Relaxed structures: Na8InHg3Pb4

In Na8InHg3Pb4, every Hg atom was replaced by Li, Al or Ag. Each began in the structure of Na8InHg3Pb4, and the atoms and the lattice relaxed within its symmetry.

Na8InAg3Pb4 (P-6m2), unstable to distortion according to a learned potential, relaxed in PBE:
{"group": "P-6m2", "cell": {"a": 5.079, "c": 20.997}, "sites": [["Ag", "1b", 0, 0, 0.5], ["Ag", "2g", 0, 0, 0.2424], ["In", "1a", 0, 0, 0], ["Na", "2h", "1/3", "2/3", 0.0935], ["Na", "2h", "1/3", "2/3", 0.4185], ["Na", "2i", "2/3", "1/3", 0.1735], ["Na", "2i", "2/3", "1/3", 0.3343], ["Pb", "1e", "2/3", "1/3", 0], ["Pb", "1f", "2/3", "1/3", 0.5], ["Pb", "2h", "1/3", "2/3", 0.2525]]}
